Relaxed structures from a DFT study of interstitial F in GaN (P63mc)

They can include metastable forms and reference structures, such as a clean host or a free molecule. Learned potentials proposed many of the starting structures, and made any amorphous part.

A periodic cell (FGa36N36, charge -1), relaxed in r2SCAN:
73
Lattice="9.5516 0 0 4.7758 8.2719 0 0 0 10.3689" pbc="T T T"
Ga 9.557 1.822 0.011
Ga 7.969 4.599 0.007
Ga 11.145 4.598 0.007
Ga 6.358 7.363 0.01
Ga 9.556 7.351 0.007
Ga 12.755 7.362 0.006
F 0.005 0 0.807
N 3.187 1.836 1.947
N 6.37 1.836 1.947
N 4.778 4.593 1.949
N 9.553 1.939 2.028
N 7.968 4.596 1.962
N 11.141 4.596 1.962
N 6.459 7.298 2.026
N 9.554 7.344 1.96
N 12.651 7.3 2.023
Ga 1.581 0.909 2.58
Ga 4.779 0.911 2.579
Ga 7.977 0.909 2.579
Ga 3.181 3.677 2.58
Ga 6.376 3.677 2.58
Ga 9.554 3.713 2.634
Ga 4.779 6.449 2.579
Ga 7.995 6.413 2.634
Ga 11.113 6.413 2.633
N 1.602 0.922 4.548
N 4.784 0.915 4.535
N 7.967 0.922 4.547
N 3.187 3.681 4.536
N 6.38 3.681 4.535
N 4.784 6.435 4.546
N 9.559 3.697 4.583
N 7.983 6.426 4.582
N 11.137 6.427 4.582
Ga 3.195 1.842 5.168
Ga 6.372 1.842 5.167
Ga 9.559 1.844 5.174
Ga 4.783 4.595 5.167
Ga 7.963 4.596 5.209
Ga 11.155 4.596 5.209
Ga 6.379 7.354 5.174
Ga 9.559 7.359 5.208
Ga 12.74 7.353 5.174
N 3.197 1.842 7.113
N 6.358 1.842 7.111
N 9.553 1.838 7.124
N 4.778 4.58 7.112
N 6.372 7.349 7.124
N 12.735 7.349 7.124
N 7.958 4.591 7.154
N 11.149 4.591 7.154
N 9.554 7.354 7.153
Ga 1.603 0.922 7.757
Ga 4.778 0.922 7.778
Ga 7.951 0.923 7.756
Ga 3.191 3.671 7.78
Ga 6.365 3.671 7.78
Ga 9.553 3.668 7.789
Ga 4.778 6.42 7.756
Ga 7.956 6.435 7.789
Ga 11.15 6.434 7.789
N 4.782 0.919 9.728
N 1.654 0.953 9.671
N 7.907 0.953 9.668
N 3.188 3.679 9.73
N 6.375 3.679 9.73
N 9.558 3.681 9.733
N 4.781 6.368 9.668
N 7.969 6.433 9.732
N 11.143 6.432 9.733
Ga 3.196 1.842 10.358
Ga 6.367 1.842 10.358
Ga 4.781 4.591 10.359

A periodic cell (FGa36N36, charge +1), relaxed in r2SCAN:
73
Lattice="9.5516 0 0 4.7758 8.2719 0 0 0 10.3689" pbc="T T T"
Ga 3.159 1.829 0.003
Ga 6.37 1.845 0.004
Ga 4.77 4.601 0.012
Ga 7.956 4.596 0.005
Ga 11.133 4.593 0.007
Ga 6.364 7.382 0.003
Ga 9.55 7.357 0.012
Ga 12.736 7.368 0.006
F 9.992 1.609 1.112
N 3.153 1.825 1.974
N 6.364 1.841 1.961
N 4.763 4.597 1.959
N 7.952 4.591 1.963
N 11.121 4.587 1.965
N 6.357 7.377 1.975
N 9.544 7.353 1.96
N 12.729 7.368 1.964
N 9.527 1.848 2.533
Ga 4.766 0.919 2.588
Ga 3.174 3.674 2.595
Ga 6.351 3.681 2.6
Ga 4.768 6.434 2.596
Ga 7.952 6.438 2.588
Ga 11.132 6.436 2.593
Ga 7.844 0.866 2.707
Ga 9.534 3.797 2.712
Ga 1.704 0.848 2.799
N 4.781 0.918 4.537
N 3.183 3.683 4.543
N 6.359 3.686 4.547
N 4.773 6.435 4.543
N 7.965 6.436 4.538
N 11.142 6.44 4.543
N 7.945 0.919 4.641
N 9.546 3.699 4.648
N 1.623 0.903 4.712
Ga 9.551 1.843 5.248
Ga 3.232 1.865 5.211
Ga 6.339 1.861 5.202
Ga 4.769 4.602 5.196
Ga 7.928 4.618 5.204
Ga 11.17 4.617 5.203
Ga 6.371 7.302 5.211
Ga 12.735 7.327 5.202
Ga 9.55 7.357 5.195
N 3.221 1.863 7.135
N 6.33 1.857 7.137
N 7.921 4.617 7.139
N 11.166 4.614 7.14
N 6.363 7.3 7.135
N 12.729 7.319 7.139
N 9.54 1.842 7.241
N 4.765 4.597 7.152
N 9.544 7.355 7.155
Ga 1.674 0.866 7.647
Ga 7.867 0.873 7.697
Ga 9.542 3.778 7.696
Ga 4.77 0.921 7.812
Ga 3.185 3.68 7.806
Ga 6.35 3.683 7.798
Ga 4.77 6.425 7.805
Ga 7.954 6.435 7.813
Ga 11.136 6.436 7.806
N 1.66 0.881 9.576
Ga 9.55 1.846 9.617
N 7.911 0.903 9.66
N 6.364 3.681 9.747
N 9.543 3.739 9.657
N 4.774 0.927 9.76
N 3.175 3.676 9.757
N 4.774 6.445 9.755
N 7.955 6.437 9.759
N 11.145 6.437 9.755

A periodic cell (FGa36N36, atomic moments summing to 0.8 μB), relaxed in r2SCAN:
73
Lattice="9.5516 0 0 4.7758 8.2719 0 0 0 10.3689" pbc="T T T"
Ga 6.388 1.841 0.005
Ga 4.771 4.6 0.017
Ga 7.971 4.583 0.004
Ga 11.128 4.582 0.008
Ga 9.554 7.355 0.013
Ga 12.744 7.378 0.01
F 10.121 1.569 1.047
N 3.152 1.827 1.964
N 6.353 1.84 1.96
N 4.758 4.601 1.962
N 7.947 4.601 1.961
N 11.109 4.586 1.967
N 6.353 7.381 1.964
N 9.542 7.353 1.96
N 12.722 7.377 1.967
Ga 4.752 0.921 2.586
Ga 3.165 3.672 2.588
Ga 6.353 3.681 2.598
Ga 4.765 6.445 2.59
Ga 7.942 6.449 2.585
Ga 11.13 6.435 2.594
Ga 1.59 0.916 2.715
Ga 7.848 0.886 2.728
Ga 9.519 3.778 2.731
N 9.431 1.896 2.889
N 4.775 0.919 4.534
N 3.18 3.688 4.538
N 4.765 6.434 4.541
N 7.961 6.44 4.533
N 11.139 6.44 4.544
N 6.359 3.683 4.551
N 1.646 0.891 4.689
N 7.883 0.883 4.697
N 9.545 3.769 4.698
Ga 9.54 1.85 5.136
Ga 3.222 1.86 5.189
Ga 6.321 1.857 5.217
Ga 4.768 4.602 5.193
Ga 7.92 4.632 5.215
Ga 11.172 4.627 5.216
Ga 6.37 7.312 5.187
Ga 12.725 7.317 5.218
Ga 9.548 7.358 5.189
N 3.233 1.871 7.114
N 6.362 7.284 7.113
N 9.546 1.836 7.169
N 6.331 1.86 7.153
N 4.767 4.596 7.152
N 7.918 4.614 7.15
N 11.17 4.613 7.154
N 12.73 7.315 7.156
N 9.547 7.354 7.153
Ga 1.666 0.87 7.581
Ga 7.9 0.89 7.684
Ga 9.541 3.739 7.677
Ga 4.768 0.922 7.812
Ga 3.186 3.676 7.806
Ga 6.351 3.683 7.807
Ga 4.774 6.426 7.805
Ga 7.953 6.435 7.811
Ga 11.137 6.433 7.816
N 1.723 0.843 9.485
N 9.55 3.721 9.64
N 7.933 0.907 9.652
Ga 9.609 1.815 9.692
N 4.792 0.923 9.758
N 3.179 3.671 9.757
N 6.365 3.682 9.754
N 4.779 6.443 9.756
N 7.967 6.425 9.756
N 11.151 6.434 9.763
Ga 3.16 1.815 10.361
Ga 6.376 7.389 10.361

A periodic cell (FGa36N36, charge +1), relaxed in r2SCAN:
73
Lattice="9.5516 0 0 4.7758 8.2719 0 0 0 10.3689" pbc="T T T"
Ga 3.179 1.83 0.005
Ga 6.363 1.836 0.004
Ga 9.542 1.834 0.003
Ga 4.762 4.592 0.01
Ga 11.141 4.591 0.006
Ga 7.95 4.486 0.062
Ga 6.229 7.408 0.16
Ga 9.664 7.413 0.198
N 12.72 7.357 1.94
N 3.168 1.837 1.953
N 6.363 1.846 1.953
N 9.529 1.845 1.952
N 4.754 4.593 1.957
N 7.944 4.604 2.006
N 11.134 4.592 1.952
N 6.323 7.37 2.082
N 9.57 7.373 2.11
Ga 7.945 0.917 2.602
Ga 1.571 0.964 2.618
Ga 4.767 0.973 2.621
Ga 3.168 3.669 2.605
Ga 6.334 3.673 2.599
Ga 9.556 3.671 2.598
Ga 4.721 6.418 2.619
Ga 11.175 6.41 2.621
Ga 7.943 6.445 2.651
N 1.581 0.958 4.549
N 4.766 0.968 4.547
N 6.338 3.667 4.542
N 9.563 3.662 4.54
N 4.73 6.413 4.548
N 11.175 6.407 4.544
N 7.948 0.914 4.56
N 3.175 3.671 4.559
N 7.95 6.433 4.641
Ga 7.952 4.508 5.115
Ga 6.274 7.399 5.089
Ga 9.629 7.402 5.068
Ga 3.173 1.844 5.216
Ga 6.36 1.84 5.207
Ga 9.538 1.836 5.205
Ga 4.757 4.589 5.203
Ga 11.143 4.587 5.202
Ga 12.724 7.35 5.219
N 6.292 7.364 7.036
N 9.606 7.375 6.998
N 7.946 4.537 7.091
Ga 7.946 6.423 7.059
N 3.171 1.813 7.168
N 6.353 1.83 7.157
N 9.541 1.828 7.154
N 4.761 4.584 7.153
N 11.13 4.585 7.152
N 12.718 7.342 7.167
Ga 1.577 0.886 7.784
Ga 4.767 0.884 7.783
Ga 7.946 0.912 7.787
Ga 3.169 3.66 7.788
Ga 6.347 3.667 7.781
Ga 9.544 3.666 7.778
Ga 4.767 6.424 7.774
Ga 11.11 6.43 7.772
F 8.126 7.009 8.896
N 1.581 0.895 9.749
N 7.953 0.92 9.736
N 3.176 3.669 9.737
N 6.357 3.676 9.733
N 9.542 3.677 9.733
N 4.771 6.431 9.738
N 11.105 6.435 9.74
N 4.777 0.895 9.756
N 7.927 6.44 10.3
Ga 12.719 7.354 10.358

A periodic cell (FGa36N36, charge +1), relaxed in r2SCAN:
73
Lattice="9.5516 0 0 4.7758 8.2719 0 0 0 10.3689" pbc="T T T"
Ga 3.169 1.835 0.018
Ga 6.359 1.826 0.009
Ga 7.932 4.592 0.008
Ga 11.131 4.614 0.005
Ga 9.53 7.342 0.016
N 13.268 7.618 1.772
N 9.59 1.913 1.939
N 6.27 7.378 1.936
F 11.635 7.486 1.852
N 3.167 1.839 1.969
N 6.358 1.812 1.97
N 4.732 4.564 1.958
N 7.898 4.583 1.968
N 11.097 4.583 1.968
N 9.33 7.334 1.976
Ga 1.576 0.938 2.599
Ga 4.74 0.903 2.614
Ga 8.025 1.076 2.628
Ga 6.321 3.64 2.601
Ga 3.139 3.662 2.618
Ga 9.493 3.671 2.611
Ga 7.791 6.407 2.621
Ga 4.808 6.33 2.669
Ga 10.65 6.198 2.799
N 1.56 0.912 4.547
N 7.935 0.913 4.547
N 6.329 3.66 4.549
N 4.742 0.902 4.561
N 3.14 3.665 4.564
N 9.514 3.679 4.561
N 4.728 6.407 4.578
N 7.902 6.42 4.564
N 11.066 6.407 4.617
Ga 3.152 1.827 5.206
Ga 6.328 1.827 5.198
Ga 9.533 1.837 5.204
Ga 4.739 4.557 5.21
Ga 7.911 4.581 5.209
Ga 12.687 7.347 5.184
Ga 6.324 7.357 5.204
Ga 11.111 4.553 5.256
Ga 9.472 7.363 5.251
N 6.33 1.822 7.14
N 9.53 1.838 7.141
N 4.743 4.561 7.144
N 6.34 7.348 7.138
N 12.703 7.344 7.134
N 3.157 1.825 7.155
N 7.921 4.582 7.152
N 11.115 4.581 7.183
N 9.512 7.342 7.18
Ga 4.759 6.403 7.73
Ga 1.564 0.91 7.786
Ga 4.745 0.91 7.809
Ga 7.933 0.928 7.753
Ga 3.155 3.657 7.808
Ga 6.336 3.656 7.793
Ga 9.512 3.672 7.799
Ga 7.918 6.417 7.795
Ga 11.112 6.426 7.792
N 1.579 0.919 9.736
N 7.959 0.957 9.697
N 6.35 3.659 9.744
N 9.537 3.701 9.744
N 4.814 6.391 9.666
N 7.947 6.424 9.739
N 4.762 0.911 9.762
N 3.161 3.674 9.758
N 11.164 6.459 9.757
Ga 12.824 7.381 10.188
Ga 6.357 7.35 10.344
Ga 9.552 1.862 10.358
Ga 4.762 4.583 10.365

A periodic cell (FGa70N70, charge -1), relaxed in r2SCAN:
141
Lattice="9.5516 5.5146 -5.1844 3.1839 11.0292 5.1844 11.1435 -2.7573 5.1844" pbc="T T T"
F 9.55 5.513 -4.391
N 7.86 4.539 -3.161
N 11.239 4.539 -3.16
N 9.549 7.464 -3.16
Ga 6.316 3.647 -2.554
Ga 9.549 3.693 -2.603
Ga 7.972 6.424 -2.603
Ga 11.128 6.426 -2.604
N 1.658 0.956 -0.701
N 6.346 3.663 -0.602
N 9.549 3.674 -0.635
N 12.748 3.66 -0.604
N 15.907 3.673 -0.64
N 7.957 6.431 -0.634
N 11.142 6.432 -0.635
N 14.323 6.429 -0.634
N 9.545 9.208 -0.604
N 12.73 9.188 -0.634
N 11.136 11.937 -0.64
Ga 3.198 1.846 -0.009
Ga 6.37 1.828 0.015
Ga 9.552 1.839 -0.005
Ga 12.738 1.825 0.008
Ga 4.768 4.602 0.015
Ga 7.953 4.591 -0.008
Ga 11.143 4.592 -0.01
Ga 14.327 4.591 0.011
Ga 17.501 4.602 -0.014
Ga 12.728 7.348 -0.002
Ga 6.369 7.353 -0.004
Ga 9.548 7.354 -0.01
Ga 15.916 7.354 -0.004
Ga 7.95 10.118 0.008
Ga 11.14 10.112 0.011
Ga 14.327 10.106 -0.004
Ga 12.736 12.855 -0.014
N 11.143 4.595 1.949
N 17.51 4.598 1.945
N 9.55 7.353 1.949
N 15.918 7.354 1.949
N 14.328 10.11 1.949
N 17.513 10.112 1.947
N 12.736 12.867 1.945
N 4.796 -0.926 1.959
N 3.184 1.839 1.951
N 6.364 1.834 1.965
N 9.548 1.838 1.95
N 12.725 1.832 1.957
N 15.895 1.835 1.956
N 1.595 4.617 1.959
N 4.77 4.595 1.965
N 7.957 4.595 1.953
N 14.329 4.595 1.961
N 6.365 7.351 1.95
N 12.735 7.353 1.951
N 19.095 7.376 1.953
N 7.949 10.105 1.957
N 11.144 10.113 1.961
N 9.536 12.849 1.956
N 15.935 12.85 1.953
Ga 4.767 0.912 2.595
Ga 7.959 0.918 2.592
Ga 11.135 0.91 2.596
Ga 14.314 0.917 2.598
Ga 3.173 3.673 2.595
Ga 6.365 3.675 2.592
Ga 9.551 3.676 2.587
Ga 12.732 3.672 2.587
Ga 15.927 3.672 2.589
Ga 4.774 6.434 2.592
Ga 7.959 6.435 2.587
Ga 11.14 6.432 2.584
Ga 14.328 6.434 2.587
Ga 17.516 6.432 2.584
Ga 20.691 6.489 2.63
Ga 6.356 9.189 2.596
Ga 9.546 9.191 2.588
Ga 12.736 9.192 2.588
Ga 15.921 9.193 2.586
Ga 19.105 9.203 2.588
Ga 7.951 11.939 2.598
Ga 17.522 11.945 2.588
Ga 11.144 11.958 2.589
Ga 14.328 11.955 2.584
Ga 15.966 14.676 2.63
N 9.487 -1.802 4.478
N 7.952 0.933 4.544
N 11.14 0.924 4.544
N 6.369 3.676 4.546
N 9.553 3.678 4.542
N 12.732 3.674 4.539
N 15.925 3.675 4.541
N 4.785 6.419 4.544
N 7.963 6.433 4.542
N 11.143 6.432 4.536
N 14.327 6.432 4.536
N 17.512 6.433 4.538
N 3.184 9.116 4.478
N 6.371 9.184 4.544
N 9.55 9.188 4.539
N 12.735 9.19 4.536
N 15.922 9.192 4.535
N 19.104 9.192 4.539
N 14.328 11.948 4.538
N 17.513 11.947 4.539
N 20.689 11.944 4.542
N 11.146 11.953 4.541
N 14.33 0.935 4.55
N 7.975 11.941 4.551
Ga 11.143 -0.938 5.193
Ga 9.553 1.837 5.185
Ga 12.727 1.836 5.19
Ga 7.962 4.596 5.179
Ga 11.146 4.597 5.18
Ga 14.328 4.589 5.166
Ga 6.368 7.354 5.185
Ga 9.554 7.353 5.18
Ga 12.734 7.351 5.172
Ga 15.919 7.351 5.173
Ga 4.76 10.119 5.193
Ga 7.954 10.104 5.19
Ga 11.139 10.113 5.166
Ga 14.326 10.11 5.173
Ga 17.517 10.113 5.174
Ga 20.694 10.113 5.188
Ga 19.105 12.864 5.188
Ga 22.302 12.876 5.192
N 11.147 4.602 7.133
N 14.332 4.585 7.108
N 9.559 7.353 7.133
N 12.735 7.353 7.115
N 15.92 7.354 7.117
N 11.137 10.12 7.108
N 14.328 10.111 7.117
N 17.524 10.118 7.116
Ga 12.743 3.69 7.776
Ga 11.153 6.44 7.779
Ga 14.328 6.423 7.751
Ga 9.567 9.192 7.776
Ga 12.726 9.198 7.751
Ga 15.931 9.198 7.755

A periodic cell (FGa70N70, charge +1), relaxed in r2SCAN:
141
Lattice="9.5516 5.5146 -5.1844 3.1839 11.0292 5.1844 11.1435 -2.7573 5.1844" pbc="T T T"
F 9.984 7.129 -4.086
N 7.958 4.61 -3.233
N 11.139 4.626 -3.22
N 9.529 7.361 -2.658
Ga 6.362 3.67 -2.588
Ga 9.553 3.693 -2.583
Ga 7.845 6.378 -2.487
Ga 11.27 6.36 -2.387
N 6.368 3.68 -0.634
N 9.551 3.691 -0.63
N 12.733 3.68 -0.641
N 15.917 3.677 -0.635
N 7.943 6.428 -0.561
N 14.333 6.437 -0.624
N 12.734 9.186 -0.616
N 11.151 11.947 -0.627
N 11.183 6.412 -0.487
N 9.552 9.212 -0.549
Ga 3.165 1.825 -0.003
Ga 6.359 1.844 0.009
Ga 9.535 1.848 -0.019
Ga 12.752 1.843 -0.025
Ga 4.771 4.589 0.01
Ga 7.955 4.582 0.041
Ga 14.325 4.595 0.004
Ga 17.51 4.595 -0.009
Ga 6.349 7.356 0.043
Ga 15.927 7.354 0.009
Ga 7.941 10.121 0.04
Ga 11.163 10.122 0.046
Ga 14.328 10.112 0.015
Ga 12.74 12.877 0.009
Ga 11.149 4.56 0.062
Ga 9.556 7.351 0.057
Ga 12.77 7.366 0.069
N 9.52 1.863 1.928
N 12.765 1.858 1.923
N 17.508 4.59 1.949
N 4.765 -0.912 1.961
N 3.161 1.825 1.971
N 6.361 1.844 1.961
N 15.921 1.84 1.957
N 1.58 4.58 1.962
N 4.762 4.587 1.964
N 7.95 4.595 1.984
N 11.14 4.578 1.999
N 14.325 4.598 1.955
N 6.36 7.346 1.985
N 19.109 7.342 1.951
N 9.547 7.352 1.993
N 12.747 7.361 2.005
N 15.929 7.35 1.965
N 7.947 10.113 1.982
N 11.15 10.117 1.989
N 14.327 10.114 1.97
N 17.508 10.109 1.965
N 9.555 12.87 1.953
N 12.738 12.885 1.965
N 15.915 12.87 1.963
Ga 11.143 1.02 2.487
Ga 4.781 0.923 2.604
Ga 7.95 0.923 2.589
Ga 14.332 0.916 2.588
Ga 3.178 3.666 2.614
Ga 6.357 3.677 2.611
Ga 9.535 3.683 2.622
Ga 12.745 3.68 2.614
Ga 15.904 3.674 2.598
Ga 4.769 6.425 2.612
Ga 7.953 6.432 2.621
Ga 11.144 6.429 2.609
Ga 14.338 6.428 2.603
Ga 17.517 6.427 2.598
Ga 6.366 9.178 2.617
Ga 9.547 9.195 2.608
Ga 12.741 9.2 2.623
Ga 15.917 9.192 2.601
Ga 19.099 9.193 2.586
Ga 7.97 11.953 2.604
Ga 11.145 11.961 2.598
Ga 14.326 11.952 2.601
Ga 17.514 11.953 2.583
Ga 15.916 14.704 2.591
Ga 20.689 6.554 2.711
Ga 11.139 -0.92 4.424
N 4.846 11.909 4.376
N 9.5 -1.864 4.452
N 7.965 0.915 4.545
N 14.321 0.906 4.547
N 11.141 0.972 4.451
N 14.329 6.414 4.545
N 17.523 6.422 4.546
N 3.187 9.203 4.548
N 19.112 9.181 4.535
N 11.133 11.958 4.544
N 17.52 11.954 4.529
N 6.364 3.675 4.561
N 9.546 3.668 4.569
N 12.739 3.662 4.563
N 15.921 3.67 4.553
N 4.773 6.432 4.561
N 7.956 6.431 4.569
N 11.138 6.422 4.555
N 6.359 9.191 4.566
N 9.54 9.19 4.553
N 12.733 9.191 4.578
N 15.917 9.188 4.563
N 14.325 11.949 4.563
N 20.699 11.946 4.55
N 7.956 11.953 4.557
Ga 17.531 10.12 5.147
Ga 9.553 1.828 5.18
Ga 12.733 1.822 5.187
Ga 7.954 4.594 5.198
Ga 11.144 4.587 5.193
Ga 14.328 4.583 5.198
Ga 12.734 7.331 5.166
Ga 15.92 7.329 5.156
Ga 6.363 7.353 5.197
Ga 9.552 7.352 5.19
Ga 4.774 10.134 5.178
Ga 7.954 10.113 5.193
Ga 11.122 10.121 5.166
Ga 14.323 10.112 5.192
Ga 20.697 10.107 5.186
Ga 19.106 12.868 5.185
Ga 22.289 12.872 5.177
N 11.144 4.582 7.145
N 14.327 4.588 7.149
N 12.729 7.315 7.113
N 15.924 7.307 7.096
N 9.555 7.355 7.141
N 11.104 10.125 7.112
N 17.552 10.126 7.089
N 14.323 10.112 7.196
Ga 16.01 9.138 7.634
Ga 12.646 9.142 7.67
Ga 12.74 3.677 7.788
Ga 11.134 6.417 7.781
Ga 14.329 6.427 7.774
Ga 9.531 9.191 7.781

A periodic cell (FGa70N70, charge +1), relaxed in r2SCAN:
141
Lattice="9.5516 5.5146 -5.1844 3.1839 11.0292 5.1844 11.1435 -2.7573 5.1844" pbc="T T T"
N 7.964 4.596 -3.219
N 11.154 4.59 -3.218
N 9.553 7.349 -3.21
Ga 9.558 3.676 -2.586
Ga 7.961 6.434 -2.575
Ga 11.146 6.43 -2.582
Ga 6.404 3.668 -2.524
N 1.586 0.924 -0.619
N 12.741 3.645 -0.632
N 6.384 3.669 -0.588
N 9.556 3.675 -0.631
N 15.933 3.655 -0.616
N 7.96 6.432 -0.621
N 11.147 6.431 -0.63
N 14.324 6.406 -0.632
N 9.554 9.191 -0.632
N 12.735 9.188 -0.637
N 11.125 11.956 -0.632
Ga 3.184 1.835 0.023
Ga 6.371 1.827 0.02
Ga 9.541 1.836 -0.002
Ga 4.78 4.597 0.012
Ga 7.972 4.598 0.025
Ga 11.15 4.597 -0.008
Ga 14.331 4.575 0.017
Ga 17.519 4.604 0.014
Ga 15.909 7.333 0.002
Ga 6.378 7.361 0.024
Ga 9.554 7.352 0.001
Ga 12.741 7.351 -0.005
Ga 7.967 10.111 -0.011
Ga 11.147 10.113 -0.006
Ga 14.321 10.108 -0.007
Ga 12.718 12.869 0.003
Ga 12.609 1.892 0.156
N 15.861 12.886 1.83
N 11.152 4.592 1.942
N 12.746 7.36 1.943
N 7.958 10.131 1.937
N 11.153 10.118 1.943
N 14.328 10.114 1.949
N 17.509 10.061 1.882
Ga 17.513 11.943 1.867
N 4.781 -0.945 1.961
N 3.188 1.83 1.971
N 6.364 1.822 1.965
N 9.549 1.83 1.952
N 1.59 4.602 1.972
N 4.772 4.592 1.956
N 7.963 4.595 1.981
N 14.331 4.59 1.973
N 17.517 4.603 1.969
N 6.37 7.361 1.98
N 9.552 7.357 1.963
N 15.921 7.354 1.955
N 19.104 7.36 1.969
N 9.55 12.878 1.969
N 12.736 12.868 1.957
N 12.701 1.854 2.07
N 15.959 1.863 2.101
Ga 4.775 0.899 2.601
Ga 7.957 0.915 2.6
Ga 11.116 0.908 2.646
Ga 14.327 0.933 2.647
Ga 3.182 3.673 2.598
Ga 6.355 3.662 2.576
Ga 9.568 3.667 2.578
Ga 12.735 3.703 2.642
Ga 4.757 6.43 2.57
Ga 7.962 6.436 2.597
Ga 11.163 6.431 2.558
Ga 14.328 6.438 2.593
Ga 17.513 6.44 2.602
Ga 20.698 6.433 2.6
Ga 6.367 9.219 2.571
Ga 9.553 9.215 2.559
Ga 12.735 9.193 2.59
Ga 15.91 9.192 2.58
Ga 19.109 9.199 2.585
Ga 11.146 11.949 2.593
Ga 14.332 11.949 2.579
Ga 7.968 11.953 2.619
Ga 15.925 14.679 2.589
Ga 15.93 3.715 2.658
F 17.685 12.498 3.701
N 6.342 3.65 4.526
N 9.58 3.655 4.528
N 4.736 6.42 4.513
N 11.185 6.421 4.501
N 14.33 6.435 4.544
N 6.364 9.229 4.515
N 9.558 9.232 4.502
N 12.739 9.195 4.546
N 15.916 9.193 4.535
N 19.099 9.202 4.538
N 11.145 11.949 4.545
N 14.337 11.951 4.543
N 9.551 -1.84 4.554
N 7.962 0.919 4.554
N 11.138 0.909 4.585
N 14.326 0.917 4.584
N 12.737 3.683 4.581
N 15.922 3.693 4.596
N 7.959 6.431 4.597
N 17.513 6.438 4.555
N 3.185 9.193 4.554
N 7.96 11.948 4.564
N 20.674 11.959 4.554
Ga 7.959 4.505 5.088
Ga 6.282 7.398 5.067
Ga 9.638 7.402 5.051
N 17.498 11.953 5.116
Ga 11.138 -0.926 5.212
Ga 9.553 1.828 5.204
Ga 12.732 1.841 5.207
Ga 11.147 4.604 5.191
Ga 14.323 4.608 5.207
Ga 15.912 7.347 5.181
Ga 12.749 7.357 5.188
Ga 17.506 9.996 5.246
Ga 4.772 10.12 5.197
Ga 7.964 10.109 5.188
Ga 11.15 10.12 5.189
Ga 14.324 10.113 5.192
Ga 20.688 10.118 5.2
Ga 22.296 12.868 5.195
Ga 19.237 12.935 5.382
N 9.621 7.385 6.982
N 11.135 4.611 7.143
N 14.316 4.607 7.149
N 12.735 7.354 7.144
N 15.911 7.367 7.132
N 11.14 10.108 7.145
N 14.324 10.117 7.146
N 17.506 10.114 7.181
Ga 12.728 3.685 7.785
Ga 11.131 6.448 7.77
Ga 14.326 6.44 7.786
Ga 9.558 9.167 7.779
Ga 12.733 9.191 7.783
Ga 15.902 9.194 7.805

A periodic cell (FGa36N36, charge +1), relaxed in r2SCAN:
73
Lattice="9.5516 0 0 4.7758 8.2719 0 0 0 10.3689" pbc="T T T"
Ga 3.175 1.856 0.019
Ga 4.765 4.612 0.016
Ga 7.95 4.622 0.014
Ga 11.134 4.613 0.015
Ga 6.37 7.363 0.009
Ga 9.534 7.364 0.007
Ga 7.943 0.926 1.763
N 6.293 1.882 1.824
N 9.598 1.881 1.814
N 12.721 7.301 1.844
N 3.169 1.846 1.968
N 4.765 4.61 1.963
N 7.946 4.601 1.964
N 11.124 4.608 1.964
N 6.351 7.367 1.958
N 9.54 7.367 1.957
Ga 1.557 0.938 2.579
Ga 4.778 0.936 2.577
Ga 3.169 3.69 2.585
Ga 6.357 3.667 2.579
Ga 9.534 3.663 2.58
Ga 7.945 6.445 2.588
Ga 4.753 6.457 2.58
Ga 11.137 6.455 2.578
F 8.017 1.151 3.674
N 1.56 0.942 4.544
N 4.787 0.941 4.54
N 3.175 3.694 4.533
N 6.361 3.671 4.545
N 9.54 3.669 4.546
N 7.951 6.449 4.536
N 4.755 6.463 4.541
N 11.146 6.463 4.537
N 7.948 0.944 5.136
Ga 3.174 1.857 5.157
Ga 4.763 4.612 5.161
Ga 7.951 4.611 5.173
Ga 11.137 4.613 5.16
Ga 6.362 7.368 5.173
Ga 9.54 7.369 5.173
Ga 6.247 1.917 5.335
Ga 9.656 1.919 5.348
Ga 12.726 7.258 5.299
N 3.17 1.857 7.108
N 4.758 4.61 7.112
N 7.946 4.614 7.12
N 11.135 4.61 7.11
N 6.359 7.363 7.12
N 9.534 7.365 7.119
N 12.723 7.353 7.233
N 6.332 1.866 7.261
N 9.565 1.867 7.271
Ga 1.622 0.911 7.784
Ga 4.722 0.914 7.782
Ga 7.947 0.936 7.837
Ga 3.17 3.691 7.768
Ga 6.351 3.736 7.782
Ga 9.541 3.739 7.785
Ga 4.794 6.429 7.776
Ga 7.947 6.447 7.773
Ga 11.1 6.43 7.774
N 1.626 0.91 9.711
N 4.727 0.915 9.711
N 3.174 3.693 9.729
N 6.357 3.74 9.713
N 9.542 3.741 9.713
N 4.803 6.429 9.71
N 7.952 6.448 9.728
N 11.101 6.431 9.708
N 7.951 0.934 9.834
Ga 6.26 1.913 10.249
Ga 9.643 1.91 10.245
Ga 12.728 7.255 10.257
